Relaxed structures: GeSb2Se2Te2

One point defect at a time was put into GeSb2Se2Te2: Sb vacancy (next to 6 Se); Te vacancy (next to 3 Sb). The perfect cell has 28 atoms. Its lattice was held, and the atoms relaxed.

A neutral Sb vacancy (next to 6 Se) in GeSb2Se2Te2 (R3m), 28-atom cell, relaxed in rVV10:
{"group": "R3m", "cell": {"a": 8.452, "c": 40.622}, "sites": [["Ge", "3a", 0, 0, 0.4167], ["Ge", "9b", 0.0014, 0.5007, 0.4259], ["Sb", "3a", 0, 0, 0.585], ["Sb", "9b", 0.001, 0.5005, 0.577], ["Sb", "9b", 0.0041, 0.5021, 0.0029], ["Se", "3a", 0, 0, 0.2908], ["Se", "3a", 0, 0, 0.7079], ["Se", "9b", 0.0026, 0.5013, 0.2918], ["Se", "9b", 0.1749, 0.3499, 0.0414], ["Te", "3a", 0, 0, 0.1289], ["Te", "3a", 0, 0, 0.8658], ["Te", "9b", 0.004, 0.502, 0.1269], ["Te", "9b", 0.1691, 0.3382, 0.2017]]}

A neutral Te vacancy (next to 3 Sb) in GeSb2Se2Te2 (R3m), 28-atom cell, relaxed in rVV10:
27
Lattice="8.4515 0 0 4.2258 -7.3192 0 -4.2258 2.4397 -13.5406" pbc="T T T"
Se 2.078 -3.667 -11.832
Se 6.343 -3.667 -11.832
Se 4.211 0.035 -11.774
Se -0.015 -0.099 -11.686
Sb -0.015 -2.311 -10.049
Sb 4.211 -2.521 -9.797
Sb -2.479 1.317 -9.745
Sb 2.449 1.317 -9.745
Te 2.11 -1.175 -8.16
Te 6.312 -1.175 -8.16
Te 4.211 -4.946 -8.142
Te 2.076 -3.681 -5.288
Te 6.345 -3.681 -5.288
Te -0.015 -0.011 -5.255
Te 4.211 0.026 -5.267
Ge 6.325 -6.102 -3.786
Ge 10.548 -6.102 -3.786
Ge 8.436 -2.458 -3.803
Ge 4.211 -2.446 -3.83
Se 4.211 -4.854 -1.594
Se 8.436 -4.912 -1.62
Se 2.122 -1.234 -1.61
Se 6.3 -1.234 -1.61
Sb 8.436 -7.25 -0.167
Sb 2.148 -3.67 -0.031
Sb 6.273 -3.67 -0.031
Sb 8.436 -0.024 -0.047
